Relaxed structures: VGe2Bi

In VGe2Bi, every Bi atom was replaced by As or Sb. Each began in the structure of VGe2Bi, and the atoms and the lattice relaxed within its symmetry.

VGe2Sb (R3m), relaxed in rev-vdW-DF2 (VASP):
{"group": "R3m", "cell": {"a": 3.675, "c": 20.428}, "sites": [["Ge", "3a", 0, 0, 0.5374], ["Ge", "3a", 0, 0, 0.9416], ["Sb", "3a", 0, 0, 0.0936], ["V", "3a", 0, 0, 0.6774]]}
